Crystal record: BaSrHg2P2 (P-3m1)

BaSrHg2P2 was built from BaSrAg2P2 (P-3m1) by replacing Ag by Hg.

We optimised the atoms and lattice with plane-wave r2SCAN in VASP, keeping the symmetry. We then ran the hybrid HSE06 (VASP) on the result. For comparison we relaxed it with PBEsol (VASP).

Computing times, on virtual CPUs of a shared AMD EPYC server
Method | k-points | One run
r2SCAN (VASP) | 10×10×5 | not given
r2SCAN (GPAW) | 10×10×5 | 1.9 min on 8 CPUs
PBEsol (VASP) | 10×10×5 | not given
MS2 (VASP) | 10×10×5 | not given
MS-PBEl (VASP) | 10×10×5 | not given
HSE06 (VASP) | 10×10×6 | not given
One run is the wall time to compute the 6-atom cell from scratch, at fixed geometry with those k-points, plus any analysis of its bands, orbitals and charges, which differs between methods. HSE06 (VASP) takes its exact exchange from every second k-point along each axis.

A machine-learned potential finds that this structure, once disturbed, distorts and gains at least 84 meV per atom. The formation energy's elemental references include orthorhombic P. HSE06 tends to make a metal's bands too wide and its moments too large, so a GGA is often nearer to measurement. The density of states is a broadened average over interpolated bands, and can be 20% or more from the value at the Fermi level itself.

data_BaSrHg2P2
_symmetry_space_group_name_H-M 'P-3m1'
_symmetry_Int_Tables_number 164
_cell_length_a 4.469
_cell_length_b 4.469
_cell_length_c 9.474
_cell_angle_alpha 90
_cell_angle_beta 90
_cell_angle_gamma 120
loop_
_atom_site_label
_atom_site_fract_x
_atom_site_fract_y
_atom_site_fract_z
P1 0.6667 0.3333 0.301
Sr1 0 0 0.5
Hg1 0.3333 0.6667 0.2284
Ba1 0 0 0

Formation energy (eV/atom): r2SCAN gives −0.655, PBEsol gives −0.608
Volume per atom (Å³): r2SCAN gives 27.31, PBEsol gives 26.14
Density of states at E_F (states/eV per atom): r2SCAN gives 0.59, HSE06 gives 0.50, PBEsol gives 0.54

It has no band gap in r2SCAN. It has none in HSE06 either. Local-orbital LDA in the program SIESTA disagrees on the formation energy, giving −0.821 eV/atom.

At 0 K, local-orbital LDA in the program SIESTA finds no imaginary vibration at the zone centre, though the machine-learned potential MACE-MPA-0 finds it unstable, with imaginary vibration in a supercell of 24 atoms (down to 32i cm⁻¹).